Relaxed structures: HfSiO

Films of HfSiO with (100) faces were cut to different thicknesses. Each has the bulk's composition, and bare surfaces. The in-plane lattice was held at the bulk's, and all atoms relaxed.

The (100) surface of HfSiO (P4/nmm), 4.9 Å film, relaxed in PBEsol (Quantum ESPRESSO):
9
Lattice="3.2649 0 0 0 7.1697 0 0 0 16.2633" pbc="T T F"
Si 1.632 7.087 6.277
Hf 0 4.885 6.67
O 0 2.885 6.81
Hf 1.632 2.272 8.132
O 1.632 4.461 8.132
Si 0 7.159 8.132
O 0 2.885 9.453
Hf 0 4.885 9.593
Si 1.632 7.087 9.987

The (100) surface of HfSiO (P4/nmm), 6.5 Å film, relaxed in PBEsol (Quantum ESPRESSO):
12
Lattice="3.2649 0 0 0 7.1697 0 0 0 17.8949" pbc="T T F"
Si 1.632 7.014 6.233
O 0 2.885 6.783
Hf 0 4.887 6.844
Si 0 0.006 8.038
Hf 1.632 2.215 8.005
O 1.632 4.412 8.311
O 0 2.758 9.584
Hf 0 4.955 9.89
Si 1.632 7.163 9.856
Hf 1.632 2.283 11.051
O 1.632 4.285 11.112
Si 0 0.156 11.662

The (100) surface of HfSiO (P4/nmm), 8.2 Å film, relaxed in PBEsol (Quantum ESPRESSO):
15
Lattice="3.2649 0 0 0 7.1697 0 0 0 19.5265" pbc="T T F"
Si 1.632 6.98 6.14
Hf 0 4.909 6.784
O 0 2.882 6.903
Si 0 0.029 7.97
Hf 1.632 2.247 8.111
O 1.632 4.42 8.321
Si 1.632 0.076 9.763
O 0 2.786 9.763
Hf 0 4.98 9.763
O 1.632 4.42 11.206
Hf 1.632 2.247 11.416
Si 0 0.029 11.557
O 0 2.882 12.623
Hf 0 4.909 12.742
Si 1.632 6.98 13.387
